Relaxed structures: Y2Au2Sn

One point defect at a time was put into Y2Au2Sn: Y vacancy (site 2 of 2); Au interstitial. The perfect cell has 40 atoms. Its lattice was held, and the atoms relaxed.

Y2Au2Sn (P42/mnm), relaxed in r2SCAN:
{"group": "P4_2/mnm", "cell": {"a": 7.881, "c": 7.517}, "sites": [["Au", "8j", 0.1271, 0.8729, 0.2723], ["Sn", "4d", 0, 0.5, 0.25], ["Y", "4f", 0.1605, 0.1605, 0], ["Y", "4g", 0.181, 0.181, 0.5]]}

Y2Au2Sn (P42/mnm), relaxed in PBEsol:
{"group": "P4_2/mnm", "cell": {"a": 7.816, "c": 7.399}, "sites": [["Au", "8j", 0.127, 0.873, 0.282], ["Sn", "4d", 0, 0.5, 0.25], ["Y", "4f", 0.1564, 0.1564, 0], ["Y", "4g", 0.1862, 0.1862, 0.5]]}

A neutral Y vacancy (site 2 of 2) in Y2Au2Sn (P42/mnm), 40-atom cell, relaxed in PBEsol (doubtful: this method may have relaxed the cell to another structure than the given one):
{"group": "Imm2", "cell": {"a": 11.053, "b": 14.798, "c": 11.053}, "sites": [["Au", "4d", 0, 0.1079, 0.8639], ["Au", "4d", 0, 0.138, 0.123], ["Au", "4d", 0, 0.3578, 0.1275], ["Au", "4d", 0, 0.3803, 0.8726], ["Au", "8e", 0.1255, 0.1156, 0.5094], ["Au", "8e", 0.1265, 0.3779, 0.499], ["Sn", "8e", 0.2476, 0.1202, 0.7493], ["Sn", "8e", 0.2493, 0.3745, 0.7468], ["Y", "2a", 0, 0, 0.3237], ["Y", "2b", 0, 0.5, 0.3197], ["Y", "2b", 0, 0.5, 0.669], ["Y", "4c", 0.1636, 0.5, 0.0116], ["Y", "4c", 0.168, 0, 0.0121], ["Y", "4d", 0, 0.2447, 0.3402], ["Y", "4d", 0, 0.2458, 0.6731], ["Y", "8e", 0.1742, 0.25, 0.984]]}

A neutral Au interstitial in Y2Au2Sn (P42/mnm), 40-atom cell, relaxed in r2SCAN:
41
Lattice="7.8808 0 7.5167 0 7.8808 7.5167 0 -7.8808 7.5167" pbc="T T T"
Au 1.018 -0.968 2.031
Y 1.174 1.469 3.758
Sn 0.032 -3.903 5.44
Au 1.018 -0.968 5.486
Sn 3.887 0.004 5.641
Y 2.513 -2.631 7.5
Y 5.04 2.483 7.465
Y 2.513 5.249 7.534
Y 1.468 1.227 7.566
Au 4.999 -2.95 9.217
Au 6.873 1.027 9.243
Sn 4.016 0.062 9.375
Au 2.867 -4.839 9.533
Au 0.999 -1.025 9.551
Au 2.947 2.948 9.561
Sn 0.032 3.978 9.593
Y 5.314 -5.222 11.275
Au 0.372 -3.305 11.275
Y 3.05 -2.31 11.275
Y 6.489 -1.236 11.275
Y 1.247 1.362 11.275
Y 5.429 2.731 11.275
Y 2.788 5.369 11.275
Au 2.867 -4.839 13.017
Au 0.999 -1.025 12.999
Au 2.947 2.948 12.989
Sn 4.016 0.062 13.175
Au 6.88 -6.852 13.259
Au 4.999 -2.95 13.334
Au 6.873 1.027 13.307
Au 4.96 4.941 13.331
Sn 7.762 3.748 13.742
Y 6.681 -1.359 15.025
Y 1.468 1.227 14.984
Y 6.681 6.522 15.041
Y 5.04 2.483 15.085
Sn 7.762 -4.132 16.325
Au 4.96 -2.939 16.736
Au 6.88 1.029 16.808
Sn 3.887 0.004 16.909
Y 6.302 -1.146 18.792

A neutral Au interstitial in Y2Au2Sn (P42/mnm), 40-atom cell, relaxed in PBEsol:
41
Lattice="7.8159 0 7.3992 0 7.8159 7.3992 0 -7.8159 7.3992" pbc="T T T"
Au 0.991 -0.974 2.045
Y 1.352 1.436 3.7
Sn 0.008 -3.896 5.381
Au 0.991 -0.974 5.354
Sn 3.872 -0.031 5.486
Au 2.827 3.038 5.593
Y 5.137 2.381 7.292
Y 2.438 -2.496 7.397
Y 6.575 -1.177 7.386
Y 1.319 1.212 7.433
Y 2.438 5.32 7.401
Au 4.955 -2.908 8.967
Au 2.827 -4.778 9.206
Sn 3.973 0.071 9.167
Au 2.912 2.935 9.158
Au 6.818 1.036 9.333
Sn 0.008 3.92 9.417
Au 0.991 -1.019 9.469
Y 5.163 -5.092 11.099
Au 0.598 -3.452 11.099
Y 3.11 -2.266 11.099
Y 6.417 -1.333 11.099
Y 1.478 1.368 11.099
Y 5.267 2.753 11.099
Y 2.726 5.201 11.099
Au 0.991 -1.019 12.729
Au 6.818 1.036 12.864
Sn 3.973 0.071 13.03
Au 2.912 2.935 13.04
Au 4.955 -2.908 13.231
Au 4.901 4.891 13.227
Sn 7.625 3.8 13.543
Y 6.575 -1.177 14.811
Y 1.319 1.212 14.764
Y 5.137 2.381 14.905
Sn 7.625 -4.016 16.053
Au 4.901 -2.925 16.369
Sn 3.872 -0.031 16.711
Au 6.834 1.006 16.876
Y 6.292 -1.401 18.498
Au 6.834 1.006 20.12
